Crystal record: CoPd3Se6 (R-3)

The starting structure is a calculated one from the Alexandria database (agm005962965).

Our DFT code relaxed the cell in r2SCAN, with our DFT code's soft PAW datasets, plane waves to 500 eV, Gaussian smearing of 0.1 eV. A copy was also relaxed with the hybrid HSE06 (our DFT code), PBEsol (our DFT code) and the machine-learned potential PET-OMat-S.

Computing times, on virtual CPUs of a shared AMD EPYC server
Method | k-points | One run
r2SCAN (our DFT code) | 6×6×6 | 80 s on 1 CPU
PBEsol (our DFT code) | 6×6×6 | 41 s on 1 CPU
r2SCAN+rVV10 (our DFT code) | 6×6×6 | 49 s on 1 CPU
OFR2 (VASP) | 6×6×6 | not given
HSE06 (our DFT code) | 6×6×6 | 54 s on 8 CPUs
PET-OMat-S | n/a | under 1 s on 1 CPU
PBEsol+DMFT (w2dynamics) | 8×8×8 | not given
One run is the wall time to compute the 10-atom cell from scratch, at fixed geometry with those k-points, plus any analysis of its bands, orbitals and charges, which differs between methods. DMFT's k-points and times are for primitive cells, which can have fewer atoms, and one run covers its bands and all the iterations of its loop.

The properties listed below are for a state with no moment on Co. HSE06 tends to make a metal's bands too wide and its moments too large, so a GGA is often nearer to measurement. The density of states is a broadened average over interpolated bands, and can be 20% or more from the value at the Fermi level itself.

The crystal is trigonal (R-3). Its primitive cell in extended XYZ format, in Å:
10
Lattice="3.1861 1.8395 5.6001 -3.1861 1.8395 5.6001 0 -3.679 5.6001" pbc="T T T"
Co 0 0 0
Se -1.175 -1.817 9.897
Se 1.175 1.817 6.904
Se -0.986 1.926 9.897
Se 0.986 -1.926 6.904
Se 2.161 -0.109 9.897
Se -2.161 0.109 6.904
Pd 0 0 8.4
Pd 0 0 11.281
Pd 0 0 5.52

At 0 K, PBEsol finds no imaginary vibration at the zone centre.

Property | r2SCAN | HSE06 | PBEsol | PET-OMat-S
Formation energy (eV/atom) | −0.303 | −0.315 | −0.309 | −0.277
Volume per atom (Å³) | 19.69 | 19.71 | 18.73 | 20.15
Bulk modulus (GPa) | 67 | 62 | 70 | 37
Density of states within 0.4 eV of E_F (states/eV per atom) | 0.48 | 0.30 | 0.55 | n/a
Shear modulus (GPa) | 25 | 14 | 27 | 18
Debye temperature from elasticity (K) | 232 | 176 | 238 | 194

It has no band gap in r2SCAN, and the states at the Fermi level are mainly Se p and Pd d. It has none in HSE06 either. Dynamical mean-field theory (PBEsol+DMFT in w2dynamics; U = 7.3 eV and J = 0.88 eV on Co d; U = 5.1 eV and J = 0.7 eV on Pd d; a static U of 3 eV on Se p) describes the paramagnet at 600 K. Such results depend on U and J, and some true Mott insulators stay metals. The paramagnet is a Fermi liquid. It has a mass enhancement of 1.1 and no large unscreened d moment.